Relaxed structures: PdNiGe2

Biaxial strain was applied to PdNiGe2 in the (001) plane. Positive strain is tensile. Indices refer to the conventional cell of the ordered crystal (Pmn21). The atoms and the rest of the lattice relaxed, so that the only stress is the imposed one.

PdNiGe2 (Pmn21), +0.75% biaxial strain in the (001) plane, relaxed in r2SCAN (VASP):
{"group": "Pmn2_1", "cell": {"a": 3.549, "b": 5.594, "c": 6.005}, "sites": [["Ge", "2a", 0, 0.4281, 0.0875], ["Ge", "2a", 0, 0.9436, 0.4167], ["Ni", "2a", 0, 0.751, 0.8066], ["Pd", "2a", 0, 0.2588, 0.6893]]}

PdNiGe2 (Pmn21), +1.5% biaxial strain in the (001) plane, relaxed in r2SCAN (VASP):
{"group": "Pmn2_1", "cell": {"a": 3.576, "b": 5.635, "c": 5.954}, "sites": [["Ge", "2a", 0, 0.4291, 0.0894], ["Ge", "2a", 0, 0.943, 0.4157], ["Ni", "2a", 0, 0.7506, 0.8064], ["Pd", "2a", 0, 0.2588, 0.6886]]}

PdNiGe2 (Pmn21), +2.25% biaxial strain in the (001) plane, relaxed in r2SCAN (VASP):
{"group": "Pmn2_1", "cell": {"a": 3.602, "b": 5.677, "c": 5.903}, "sites": [["Ge", "2a", 0, 0.4299, 0.0912], ["Ge", "2a", 0, 0.9424, 0.4146], ["Ni", "2a", 0, 0.75, 0.8062], ["Pd", "2a", 0, 0.2588, 0.6879]]}

PdNiGe2 (Pmn21), +2.25% biaxial strain in the (001) plane, relaxed in PBEsol (Quantum ESPRESSO):
{"group": "Pmn2_1", "cell": {"a": 3.596, "b": 5.66, "c": 5.815}, "sites": [["Ge", "2a", 0, 0.4278, 0.0943], ["Ge", "2a", 0, 0.9411, 0.4117], ["Ni", "2a", 0, 0.7528, 0.8092], ["Pd", "2a", 0, 0.2619, 0.6847]]}

PdNiGe2 (Pmn21), +2.25% biaxial strain in the (001) plane, other dimensions held, relaxed in r2SCAN (VASP):
{"group": "Pmn2_1", "cell": {"a": 3.602, "b": 5.677, "c": 6.057}, "sites": [["Ge", "2a", 0, 0.4317, 0.088], ["Ge", "2a", 0, 0.9455, 0.4162], ["Ni", "2a", 0, 0.7482, 0.8046], ["Pd", "2a", 0, 0.2565, 0.6912]]}

PdNiGe2 (Pmn21), +2.25% biaxial strain in the (001) plane, other dimensions held, relaxed in PBEsol (Quantum ESPRESSO):
{"group": "Pmn2_1", "cell": {"a": 3.596, "b": 5.66, "c": 5.977}, "sites": [["Ge", "2a", 0, 0.4294, 0.0907], ["Ge", "2a", 0, 0.9446, 0.4132], ["Ni", "2a", 0, 0.7507, 0.8081], ["Pd", "2a", 0, 0.2595, 0.6881]]}
